Relaxed structures: TaNbC2

One point defect at a time was put into TaNbC2: Ta-on-Nb antisite; Ta vacancy. The perfect cell has 32 atoms. Its lattice was held, and the atoms relaxed.

A neutral Ta-on-Nb antisite in TaNbC2 (P4/mmm), 32-atom cell, relaxed in PBEsol (Quantum ESPRESSO):
{"group": "I4/mmm", "cell": {"a": 8.891, "c": 8.889}, "sites": [["C", "4d", 0, 0.5, 0.25], ["C", "4e", 0, 0, 0.2486], ["C", "8f", 0.25, 0.25, 0.25], ["C", "8i", 0, 0.2486, 0], ["C", "8j", 0, 0.25, 0.5], ["Nb", "2b", 0, 0, 0.5], ["Nb", "4c", 0, 0.5, 0], ["Nb", "8h", 0.2495, 0.2495, 0.5], ["Ta", "2a", 0, 0, 0], ["Ta", "16n", 0, 0.2504, 0.2503]]}

A neutral Ta vacancy in TaNbC2 (P4/mmm), 32-atom cell, relaxed in PBEsol (Quantum ESPRESSO):
{"group": "I4/mmm", "cell": {"a": 8.891, "c": 8.889}, "sites": [["C", "4d", 0, 0.5, 0.25], ["C", "4e", 0, 0, 0.2523], ["C", "8f", 0.25, 0.25, 0.25], ["C", "8i", 0, 0.2524, 0], ["C", "8j", 0, 0.2502, 0.5], ["Nb", "16n", 0, 0.2446, 0.2446], ["Ta", "2b", 0, 0, 0.5], ["Ta", "4c", 0, 0.5, 0], ["Ta", "8h", 0.2458, 0.2458, 0]]}
